Crystal record: Sr4SbPBr2 (I-4m2)

Sr4SbPBr2 was modelled from Sr2SbBr (I41/amd) by replacing 50% of the Sb by P in an ordered pattern.

HSE06: hybrid DFT (our DFT code), gave the structure
r2SCAN: meta-GGA DFT (our DFT code), relaxed for itself
PET-OMAD-S: machine-learned potential, relaxed for itself

Computing times, on virtual CPUs of a shared AMD EPYC server
Method | k-points | One run
HSE06 (our DFT code) | 6×6×6 | 67 s on 8 CPUs
r2SCAN (our DFT code) | 6×6×6 | 84 s on 1 CPU
MS-B86bl (VASP) | 6×6×6 | not given
GLLB-SC (GPAW) | 6×6×6 | not given
DSH (our DFT code) | 3×3×3 | 95 s on 1 CPU
PET-OMAD-S | n/a | under 1 s on 1 CPU
One run is the wall time to compute the 8-atom cell from scratch, at fixed geometry with those k-points, plus any analysis of its bands, orbitals and charges, which differs between methods. One run of DSH (our DFT code) leaves out the run for its permittivity.

Spin-orbit coupling is left out of the properties listed below, though the crystal holds Sb. The formation energy's elemental references include the Br2 molecule and orthorhombic P.

data_Sr4SbPBr2
_symmetry_space_group_name_H-M 'I-4m2'
_symmetry_Int_Tables_number 119
_cell_length_a 6.371
_cell_length_b 6.371
_cell_length_c 13.599
_cell_angle_alpha 90
_cell_angle_beta 90
_cell_angle_gamma 90
loop_
_atom_site_label
_atom_site_fract_x
_atom_site_fract_y
_atom_site_fract_z
Br1 0 0 0
Br2 0 0.5 0.25
Sr1 0 0 0.2613
Sr2 0.5 0 0.0327
P1 0.5 0 0.25
Sb1 0 0 0.5

Band gap (eV): HSE06 gives 1.89, r2SCAN gives 1.49
Formation energy (eV/atom): HSE06 gives −1.679, r2SCAN gives −1.806, PET-OMAD-S gives −1.563
Volume per atom (Å³): HSE06 gives 34.50, r2SCAN gives 34.25, PET-OMAD-S gives 32.65
Bulk modulus (GPa): PET-OMAD-S gives 26

In HSE06 the gap is indirect. GLLB-SC in the program GPAW disagrees on the band gap, giving 2.86 eV. LDA in our DFT code disagrees on the band gap, giving 0.76 eV.

At 0 K, HSE06 finds no imaginary vibration at the zone centre. Its HSE06 energy of mixing from Sr2SbBr and Sr2PBr in the I41/amd structure is +12 meV/atom.